Computed properties of Sr4AgCu3 (Pmm2)

Sr4AgCu3 was built from Ca4AuCu3 (Pmm2) by replacing Ca by Sr, then replacing Au by Ag.

How was it computed?
Structure relaxed by r2SCAN in the program VASP. Relaxed separately: PBEsol (VASP), the machine-learned potential MACE-MPA-0 and BEEF-vdW (VASP).

Computing times, on virtual CPUs of a shared Intel Xeon server
Method | k-points | One run
r2SCAN (VASP) | 9×9×4 | 5.3 min on 16 CPUs
PBEsol (VASP) | 9×9×4 | 2.8 min on 4 CPUs
BEEF-vdW (VASP) | 9×9×4 | 3.2 min on 12 CPUs
MACE-MPA-0 | n/a | under 1 s on 1 CPU
One run is the wall time to compute the 8-atom cell from scratch, at fixed geometry with those k-points, plus any analysis of its bands, orbitals and charges, which differs between methods.

BEEF-vdW is a GGA with nonlocal correlation for dispersion forces, fitted with surface chemistry in mind. The density of states is a broadened average over interpolated bands, and can be 20% or more from the value at the Fermi level itself.

What does the calculation predict?
Property | r2SCAN | PBEsol | MACE-MPA-0 | BEEF-vdW
Formation energy (eV/atom) | −0.095 | −0.085 | −0.136 | −0.184
Volume per atom (Å³) | 29.15 | 27.90 | 29.85 | 30.37
Bulk modulus (GPa) | n/a | n/a | 26 | n/a
Density of states at E_F (states/eV per atom) | 0.54 | 0.55 | n/a | 0.60

It has no band gap in r2SCAN.

What is known of its stability?
At 0 K, MACE-MPA-0 finds no imaginary vibration in a supercell of 32 atoms.

Where are the atoms?
{"space_group": "Pmm2 (No. 25)", "abc_angstrom": [4.454, 4.505, 11.622], "angles": [90, 90, 90], "sites": [["Sr", "1a", 0, 0, 0.0029], ["Sr", "1b", 0, 0.5, 0.2883], ["Sr", "1c", 0.5, 0, 0.5046], ["Sr", "1d", 0.5, 0.5, 0.779], ["Cu", "1a", 0, 0, 0.6917], ["Cu", "1b", 0, 0.5, 0.592], ["Cu", "1c", 0.5, 0, 0.2078], ["Ag", "1d", 0.5, 0.5, 0.0834]]}